Relaxed structures: Ir3Zn2

In Ir3Zn2, one Zn atom in 14 was replaced by Ga, Au or Hg. All runs used one cell of 35 atoms, in which the atoms and the lattice relaxed.

Ir3Zn2 (R-3m), relaxed in GAM (VASP):
{"group": "R-3m", "cell": {"a": 2.754, "c": 32.632}, "sites": [["Ir", "3a", 0, 0, 0], ["Ir", "6c", 0, 0, 0.2003], ["Zn", "6c", 0, 0, 0.3997]]}

Ir3Zn2 (R-3m), relaxed in r2SCAN+SOC (our DFT code):
{"group": "R-3m", "cell": {"a": 2.741, "c": 32.102}, "sites": [["Ir", "3a", 0, 0, 0], ["Ir", "6c", 0, 0, 0.2009], ["Zn", "6c", 0, 0, 0.3997]]}

Ir3Zn2 (R-3m), relaxed in HSE06 (our DFT code):
{"group": "R-3m", "cell": {"a": 2.739, "c": 32.048}, "sites": [["Ir", "3a", 0, 0, 0], ["Ir", "6c", 0, 0, 0.2004], ["Zn", "6c", 0, 0, 0.3996]]}

Ga substituting for Zn in Ir3Zn2 (R-3m), 1 in 14, relaxed in r2SCAN (our DFT code):
{"group": "R3", "cell": {"a": 7.275, "c": 31.895}, "sites": [["Ga", "3a", 0, 0, 0.1136], ["Ir", "3a", 0, 0, 0.5137], ["Ir", "3a", 0, 0, 0.7135], ["Ir", "3a", 0, 0, 0.9156], ["Ir", "9b", 0.0472, 0.8087, 0.5818], ["Ir", "9b", 0.0477, 0.8102, 0.1792], ["Ir", "9b", 0.0482, 0.8103, 0.3806], ["Ir", "9b", 0.1418, 0.4274, 0.7155], ["Ir", "9b", 0.1435, 0.4289, 0.9151], ["Ir", "9b", 0.1438, 0.4292, 0.5135], ["Zn", "3a", 0, 0, 0.3146], ["Zn", "9b", 0.0435, 0.8104, 0.7803], ["Zn", "9b", 0.0475, 0.8101, 0.9819], ["Zn", "9b", 0.1424, 0.4282, 0.3145], ["Zn", "9b", 0.1441, 0.4333, 0.1139]]}

Ga substituting for Zn in Ir3Zn2 (R-3m), 1 in 14, relaxed in PBEsol (our DFT code):
{"group": "R3", "cell": {"a": 7.237, "c": 31.874}, "sites": [["Ga", "3a", 0, 0, 0.172], ["Ir", "3a", 0, 0, 0.3703], ["Ir", "3a", 0, 0, 0.5722], ["Ir", "3a", 0, 0, 0.772], ["Ir", "9b", 0.0477, 0.2393, 0.2369], ["Ir", "9b", 0.0479, 0.2376, 0.4388], ["Ir", "9b", 0.0479, 0.2379, 0.0373], ["Ir", "9b", 0.1422, 0.714, 0.3707], ["Ir", "9b", 0.1434, 0.7144, 0.7729], ["Ir", "9b", 0.1436, 0.7146, 0.5718], ["Zn", "3a", 0, 0, 0.9712], ["Zn", "9b", 0.0442, 0.2334, 0.8385], ["Zn", "9b", 0.0476, 0.2385, 0.6379], ["Zn", "9b", 0.1435, 0.7141, 0.9706], ["Zn", "9b", 0.1437, 0.7102, 0.172]]}

Ga substituting for Zn in Ir3Zn2 (R-3m), 1 in 14, relaxed in GAM (VASP):
{"group": "R3", "cell": {"a": 7.294, "c": 32.568}, "sites": [["Ga", "3a", 0, 0, 0.8861], ["Ir", "3a", 0, 0, 0.0852], ["Ir", "3a", 0, 0, 0.2862], ["Ir", "3a", 0, 0, 0.486], ["Ir", "9b", 0.0476, 0.2389, 0.9514], ["Ir", "9b", 0.0479, 0.2381, 0.7521], ["Ir", "9b", 0.0479, 0.2377, 0.1527], ["Ir", "9b", 0.1424, 0.714, 0.0854], ["Ir", "9b", 0.1433, 0.7143, 0.4866], ["Ir", "9b", 0.1436, 0.7147, 0.2859], ["Zn", "3a", 0, 0, 0.6856], ["Zn", "9b", 0.0457, 0.2355, 0.5526], ["Zn", "9b", 0.0474, 0.2383, 0.3522], ["Zn", "9b", 0.1429, 0.7142, 0.6851], ["Zn", "9b", 0.1433, 0.7119, 0.8861]]}

Ga substituting for Zn in Ir3Zn2 (R-3m), 1 in 14, relaxed in r2SCAN+SOC (our DFT code):
{"group": "R3", "cell": {"a": 7.264, "c": 32.028}, "sites": [["Ga", "3a", 0, 0, 0.2568], ["Ir", "3a", 0, 0, 0.0584], ["Ir", "3a", 0, 0, 0.6565], ["Ir", "3a", 0, 0, 0.8565], ["Ir", "9b", 0.0472, 0.8088, 0.7247], ["Ir", "9b", 0.0477, 0.8101, 0.3221], ["Ir", "9b", 0.0481, 0.8103, 0.5235], ["Ir", "9b", 0.142, 0.4276, 0.8582], ["Ir", "9b", 0.1433, 0.4288, 0.058], ["Ir", "9b", 0.1437, 0.429, 0.6563], ["Zn", "3a", 0, 0, 0.4572], ["Zn", "9b", 0.0439, 0.8105, 0.9234], ["Zn", "9b", 0.0476, 0.8101, 0.1244], ["Zn", "9b", 0.1425, 0.4283, 0.4572], ["Zn", "9b", 0.1439, 0.4332, 0.2569]]}

Ga substituting for Zn in Ir3Zn2 (R-3m), 1 in 14, relaxed in HSE06 (our DFT code):
{"group": "R3", "cell": {"a": 7.261, "c": 31.948}, "sites": [["Ga", "3a", 0, 0, 0.7435], ["Ir", "3a", 0, 0, 0.1436], ["Ir", "3a", 0, 0, 0.343], ["Ir", "3a", 0, 0, 0.942], ["Ir", "9b", 0.0477, 0.2392, 0.8082], ["Ir", "9b", 0.048, 0.2373, 0.0098], ["Ir", "9b", 0.048, 0.2379, 0.6092], ["Ir", "9b", 0.1419, 0.7136, 0.9427], ["Ir", "9b", 0.1437, 0.7149, 0.1432], ["Ir", "9b", 0.144, 0.7143, 0.3441], ["Zn", "3a", 0, 0, 0.5427], ["Zn", "9b", 0.0444, 0.2339, 0.4098], ["Zn", "9b", 0.0476, 0.2383, 0.2094], ["Zn", "9b", 0.1431, 0.7142, 0.5421], ["Zn", "9b", 0.1436, 0.7106, 0.7433]]}

Au substituting for Zn in Ir3Zn2 (R-3m), 1 in 14, relaxed in r2SCAN (our DFT code):
{"group": "R3", "cell": {"a": 7.261, "c": 32.233}, "sites": [["Au", "3a", 0, 0, 0.1724], ["Ir", "3a", 0, 0, 0.3706], ["Ir", "3a", 0, 0, 0.5712], ["Ir", "3a", 0, 0, 0.7719], ["Ir", "9b", 0.0473, 0.2388, 0.0371], ["Ir", "9b", 0.0478, 0.2383, 0.4389], ["Ir", "9b", 0.0483, 0.2413, 0.2405], ["Ir", "9b", 0.1404, 0.7142, 0.7703], ["Ir", "9b", 0.1433, 0.7148, 0.3704], ["Ir", "9b", 0.1434, 0.7146, 0.571], ["Zn", "3a", 0, 0, 0.9707], ["Zn", "9b", 0.0466, 0.2379, 0.8386], ["Zn", "9b", 0.0498, 0.2388, 0.6377], ["Zn", "9b", 0.143, 0.7146, 0.9713], ["Zn", "9b", 0.1433, 0.7146, 0.172]]}

Au substituting for Zn in Ir3Zn2 (R-3m), 1 in 14, relaxed in PBEsol (our DFT code):
{"group": "R3", "cell": {"a": 7.224, "c": 32.196}, "sites": [["Au", "3a", 0, 0, 0.2562], ["Ir", "3a", 0, 0, 0.0579], ["Ir", "3a", 0, 0, 0.6568], ["Ir", "3a", 0, 0, 0.8574], ["Ir", "9b", 0.0476, 0.8073, 0.3248], ["Ir", "9b", 0.0479, 0.8099, 0.5242], ["Ir", "9b", 0.0482, 0.81, 0.7248], ["Ir", "9b", 0.1406, 0.4257, 0.8548], ["Ir", "9b", 0.1421, 0.4281, 0.058], ["Ir", "9b", 0.1428, 0.4284, 0.6565], ["Zn", "3a", 0, 0, 0.4579], ["Zn", "9b", 0.0479, 0.8096, 0.1239], ["Zn", "9b", 0.0479, 0.8101, 0.9233], ["Zn", "9b", 0.142, 0.4289, 0.2567], ["Zn", "9b", 0.1444, 0.4279, 0.4575]]}

Au substituting for Zn in Ir3Zn2 (R-3m), 1 in 14, relaxed in GAM (VASP):
{"group": "R3", "cell": {"a": 7.29, "c": 32.864}, "sites": [["Au", "3a", 0, 0, 0.1138], ["Ir", "3a", 0, 0, 0.5144], ["Ir", "3a", 0, 0, 0.7144], ["Ir", "3a", 0, 0, 0.9144], ["Ir", "9b", 0.0473, 0.8092, 0.3812], ["Ir", "9b", 0.0477, 0.8074, 0.1823], ["Ir", "9b", 0.0484, 0.8102, 0.5814], ["Ir", "9b", 0.1408, 0.426, 0.7122], ["Ir", "9b", 0.1422, 0.4283, 0.5142], ["Ir", "9b", 0.1424, 0.4286, 0.9148], ["Zn", "3a", 0, 0, 0.3149], ["Zn", "9b", 0.0476, 0.81, 0.9808], ["Zn", "9b", 0.0476, 0.8103, 0.7807], ["Zn", "9b", 0.1425, 0.4294, 0.114], ["Zn", "9b", 0.1443, 0.4282, 0.3144]]}

Au substituting for Zn in Ir3Zn2 (R-3m), 1 in 14, relaxed in r2SCAN+SOC (our DFT code):
{"group": "R3", "cell": {"a": 7.252, "c": 32.355}, "sites": [["Au", "3a", 0, 0, 0.7436], ["Ir", "3a", 0, 0, 0.1426], ["Ir", "3a", 0, 0, 0.3434], ["Ir", "3a", 0, 0, 0.942], ["Ir", "9b", 0.0474, 0.2388, 0.6085], ["Ir", "9b", 0.0479, 0.2382, 0.0103], ["Ir", "9b", 0.0483, 0.2411, 0.8118], ["Ir", "9b", 0.1407, 0.7144, 0.3418], ["Ir", "9b", 0.1433, 0.7147, 0.9418], ["Ir", "9b", 0.1434, 0.7146, 0.1426], ["Zn", "3a", 0, 0, 0.5424], ["Zn", "9b", 0.0465, 0.238, 0.4098], ["Zn", "9b", 0.0492, 0.2387, 0.2093], ["Zn", "9b", 0.1429, 0.7144, 0.5428], ["Zn", "9b", 0.1432, 0.7145, 0.7432]]}

Au substituting for Zn in Ir3Zn2 (R-3m), 1 in 14, relaxed in HSE06 (our DFT code):
{"group": "R3", "cell": {"a": 7.244, "c": 32.315}, "sites": [["Au", "3a", 0, 0, 0.7436], ["Ir", "3a", 0, 0, 0.1424], ["Ir", "3a", 0, 0, 0.3428], ["Ir", "3a", 0, 0, 0.9425], ["Ir", "9b", 0.0472, 0.2386, 0.6091], ["Ir", "9b", 0.0481, 0.2384, 0.0098], ["Ir", "9b", 0.0485, 0.2412, 0.8119], ["Ir", "9b", 0.1407, 0.7142, 0.3415], ["Ir", "9b", 0.1429, 0.7144, 0.9423], ["Ir", "9b", 0.1436, 0.7149, 0.1424], ["Zn", "3a", 0, 0, 0.5423], ["Zn", "9b", 0.0469, 0.2383, 0.4098], ["Zn", "9b", 0.0488, 0.2387, 0.2093], ["Zn", "9b", 0.1435, 0.7146, 0.5428], ["Zn", "9b", 0.1436, 0.7151, 0.7432]]}

Hg substituting for Zn in Ir3Zn2 (R-3m), 1 in 14, relaxed in r2SCAN (our DFT code):
{"group": "R3", "cell": {"a": 7.279, "c": 32.226}, "sites": [["Hg", "3a", 0, 0, 0.7437], ["Ir", "3a", 0, 0, 0.1429], ["Ir", "3a", 0, 0, 0.3432], ["Ir", "3a", 0, 0, 0.9422], ["Ir", "9b", 0.0469, 0.2384, 0.0102], ["Ir", "9b", 0.0471, 0.2383, 0.6085], ["Ir", "9b", 0.0487, 0.2432, 0.8121], ["Ir", "9b", 0.1385, 0.7148, 0.3417], ["Ir", "9b", 0.142, 0.7131, 0.1426], ["Ir", "9b", 0.1442, 0.716, 0.9416], ["Zn", "3a", 0, 0, 0.5422], ["Zn", "9b", 0.0423, 0.2323, 0.4099], ["Zn", "9b", 0.0508, 0.239, 0.2092], ["Zn", "9b", 0.1435, 0.7145, 0.5428], ["Zn", "9b", 0.1441, 0.7098, 0.7433]]}

Hg substituting for Zn in Ir3Zn2 (R-3m), 1 in 14, relaxed in PBEsol (our DFT code):
{"group": "R3", "cell": {"a": 7.24, "c": 32.194}, "sites": [["Hg", "3a", 0, 0, 0.1722], ["Ir", "3a", 0, 0, 0.3708], ["Ir", "3a", 0, 0, 0.5715], ["Ir", "3a", 0, 0, 0.7716], ["Ir", "9b", 0.0469, 0.2383, 0.4387], ["Ir", "9b", 0.0472, 0.2382, 0.0372], ["Ir", "9b", 0.0486, 0.243, 0.2406], ["Ir", "9b", 0.139, 0.7148, 0.7703], ["Ir", "9b", 0.142, 0.7131, 0.5711], ["Ir", "9b", 0.1441, 0.7158, 0.3703], ["Zn", "3a", 0, 0, 0.9707], ["Zn", "9b", 0.0423, 0.2325, 0.8384], ["Zn", "9b", 0.0508, 0.239, 0.6379], ["Zn", "9b", 0.1434, 0.7145, 0.9714], ["Zn", "9b", 0.1441, 0.7101, 0.1718]]}

Hg substituting for Zn in Ir3Zn2 (R-3m), 1 in 14, relaxed in GAM (VASP):
{"group": "R3", "cell": {"a": 7.308, "c": 32.877}, "sites": [["Hg", "3a", 0, 0, 0.7434], ["Ir", "3a", 0, 0, 0.143], ["Ir", "3a", 0, 0, 0.3426], ["Ir", "3a", 0, 0, 0.9429], ["Ir", "9b", 0.0466, 0.2383, 0.0096], ["Ir", "9b", 0.0472, 0.2381, 0.609], ["Ir", "9b", 0.0485, 0.2426, 0.8118], ["Ir", "9b", 0.1394, 0.7148, 0.3413], ["Ir", "9b", 0.1416, 0.7129, 0.1426], ["Ir", "9b", 0.1442, 0.7159, 0.9423], ["Zn", "3a", 0, 0, 0.5422], ["Zn", "9b", 0.0428, 0.2326, 0.4097], ["Zn", "9b", 0.0505, 0.2386, 0.2095], ["Zn", "9b", 0.1434, 0.7142, 0.5431], ["Zn", "9b", 0.1442, 0.7102, 0.7431]]}

Hg substituting for Zn in Ir3Zn2 (R-3m), 1 in 14, relaxed in r2SCAN+SOC (our DFT code):
{"group": "R3", "cell": {"a": 7.267, "c": 32.357}, "sites": [["Hg", "3a", 0, 0, 0.172], ["Ir", "3a", 0, 0, 0.3707], ["Ir", "3a", 0, 0, 0.5716], ["Ir", "3a", 0, 0, 0.7718], ["Ir", "9b", 0.0469, 0.2382, 0.4388], ["Ir", "9b", 0.0473, 0.2384, 0.0371], ["Ir", "9b", 0.0487, 0.2429, 0.2405], ["Ir", "9b", 0.139, 0.715, 0.7703], ["Ir", "9b", 0.1422, 0.7133, 0.5713], ["Ir", "9b", 0.1439, 0.7157, 0.3702], ["Zn", "3a", 0, 0, 0.971], ["Zn", "9b", 0.0423, 0.2324, 0.8383], ["Zn", "9b", 0.0502, 0.2389, 0.638], ["Zn", "9b", 0.1433, 0.7145, 0.9715], ["Zn", "9b", 0.1439, 0.7097, 0.1716]]}

Hg substituting for Zn in Ir3Zn2 (R-3m), 1 in 14, relaxed in HSE06 (our DFT code):
{"group": "R3", "cell": {"a": 7.263, "c": 32.29}, "sites": [["Hg", "3a", 0, 0, 0.2566], ["Ir", "3a", 0, 0, 0.0573], ["Ir", "3a", 0, 0, 0.6572], ["Ir", "3a", 0, 0, 0.8572], ["Ir", "9b", 0.0468, 0.8091, 0.5241], ["Ir", "9b", 0.0482, 0.8057, 0.3253], ["Ir", "9b", 0.049, 0.8106, 0.7245], ["Ir", "9b", 0.1391, 0.4237, 0.8548], ["Ir", "9b", 0.1421, 0.4282, 0.6569], ["Ir", "9b", 0.1423, 0.4285, 0.0576], ["Zn", "3a", 0, 0, 0.4576], ["Zn", "9b", 0.0437, 0.8107, 0.9236], ["Zn", "9b", 0.0477, 0.8103, 0.1237], ["Zn", "9b", 0.1432, 0.4336, 0.2569], ["Zn", "9b", 0.1443, 0.4279, 0.4573]]}
